Relaxed structures: Ge4Si11C

One point defect at a time was put into Ge4Si11C: Si vacancy (site 5 of 11); Si vacancy (site 7 of 11); C-on-Si antisite (site 11 of 11). The perfect cell has 32 atoms. Its lattice was held, and the atoms relaxed.

Ge4Si11C (Cm), relaxed in PBEsol:
{"group": "Cm", "cell": {"a": 16.47, "b": 3.78, "c": 12.574, "beta": 128.54}, "sites": [["C", "2a", 0.4349, 0, 0.8116], ["Ge", "2a", 0.1788, 0, 0.0537], ["Ge", "2a", 0.1941, 0.5, 0.5735], ["Ge", "2a", 0.2837, 0.5, 0.0847], ["Ge", "2a", 0.4062, 0.5, 0.4687], ["Si", "2a", 0.0058, 0, 0.8358], ["Si", "2a", 0.0353, 0.5, 0.3402], ["Si", "2a", 0.0571, 0, 0.6975], ["Si", "2a", 0.0587, 0.5, 0.1745], ["Si", "2a", 0.1505, 0.5, 0.7231], ["Si", "2a", 0.1593, 0, 0.2263], ["Si", "2a", 0.3034, 0, 0.6296], ["Si", "2a", 0.3128, 0, 0.4498], ["Si", "2a", 0.3179, 0.5, 0.9259], ["Si", "2a", 0.4096, 0, 0.9424], ["Si", "2a", 0.441, 0.5, 0.3127]]}

A neutral Si vacancy (site 5 of 11) in Ge4Si11C (Cm), 32-atom cell, relaxed in PBEsol:
31
Lattice="0 -7.5595 0 8.2348 -1.8899 -0.0137 0.4171 1.8899 9.834" pbc="T T T"
Ge 2.519 -3.761 0.364
Ge 2.52 -7.569 0.496
Ge 4.006 -5.654 0.758
Ge 3.991 -1.904 0.936
Si 7.875 -7.586 1.74
Si 7.837 -3.768 1.675
Si 0.912 -3.738 2.202
Si 0.93 -0.056 2.276
Si 4.822 -5.665 3.015
Si 6.106 -7.599 3.303
Si 6.151 -3.764 3.317
Si 4.694 -1.92 3.293
Si 1.76 -3.657 4.472
Si 1.769 -0.129 4.517
Ge 3.017 -5.672 4.566
Ge 6.905 -7.556 5.573
Ge 6.961 -3.8 5.603
Ge 3.279 -1.899 5.62
Si 8.323 -5.71 6.143
Si 8.304 -1.865 6.126
Si 3.725 -5.655 6.813
Si 4.968 -3.657 6.921
Si 4.966 -0.09 6.999
C 0.76 -3.908 7.937
C 0.809 0.071 7.929
Si 1.847 -1.763 7.954
Si 1.772 -5.67 8.174
Si 6.182 -3.741 8.962
Si 6.137 -0.037 9.064
Si 7.582 -5.686 9.214
Si 7.606 -1.876 9.217

A neutral Si vacancy (site 7 of 11) in Ge4Si11C (Cm), 32-atom cell, relaxed in PBEsol:
31
Lattice="0 -7.5595 0 8.2348 -1.8899 -0.0137 0.4171 1.8899 9.834" pbc="T T T"
Ge 2.565 -7.541 0.496
Ge 2.517 -3.776 0.59
Ge 4.059 -5.656 0.82
Ge 4.027 -1.883 0.864
Si 7.885 -7.573 1.744
Si 7.89 -3.591 1.811
Si 0.781 -3.704 2.259
Si 1.127 0.137 2.415
Si 4.813 -5.661 3.091
Si 4.662 -1.798 3.179
Si 6.161 -7.563 3.35
Si 6.085 -3.689 3.376
Ge 2.761 -5.93 4.355
Si 1.655 -3.769 4.426
Ge 2.642 -1.555 4.617
Ge 7.068 -7.666 5.607
Ge 6.987 -3.822 5.627
Si 8.336 -5.726 6.183
Si 8.481 -2.009 6.177
Si 3.669 -5.781 6.65
Si 3.685 -1.911 6.778
Si 5.012 -3.838 7.008
Si 5.086 -0.066 7.063
C 0.842 -3.803 7.992
C 0.875 -0.034 8.012
Si 1.846 -5.703 8.182
Si 1.845 -1.924 8.26
Si 6.241 -3.774 9.045
Si 6.233 -0.004 9.09
Si 7.635 -5.683 9.269
Si 7.653 -1.874 9.278

A neutral C-on-Si antisite (site 11 of 11) in Ge4Si11C (Cm), 32-atom cell, relaxed in PBEsol:
32
Lattice="0 -7.5595 0 8.2348 -1.8899 -0.0137 0.4171 1.8899 9.834" pbc="T T T"
Ge 2.479 -7.512 0.566
Ge 2.452 -3.823 0.579
Ge 4.013 -5.653 0.819
Ge 3.917 -1.901 0.858
C 7.844 -7.563 1.713
Si 7.854 -3.778 1.715
Si 0.666 -4.031 2.181
Si 0.676 0.25 2.152
Si 4.91 -5.714 3.024
Si 4.89 -1.843 3.034
Si 6.397 -7.56 3.085
Si 6.161 -3.777 3.331
Si 1.584 0.06 4.348
Si 1.624 -3.844 4.383
Ge 2.991 -1.863 4.51
Ge 3.095 -5.702 4.586
Ge 6.985 -7.549 5.527
Ge 6.985 -3.788 5.629
Si 8.326 -1.872 6.176
Si 8.333 -5.686 6.257
Si 3.715 -1.891 6.817
Si 3.73 -5.671 6.855
Si 5.094 -3.795 7.109
Si 5.099 0.013 7.064
C 0.808 0.02 7.994
C 0.79 -3.799 8.116
Si 1.803 -5.667 8.244
Si 1.799 -1.895 8.243
Si 6.267 -3.803 9.139
Si 6.21 0.023 9.142
Si 7.593 -1.88 9.275
Si 7.665 -5.679 9.564
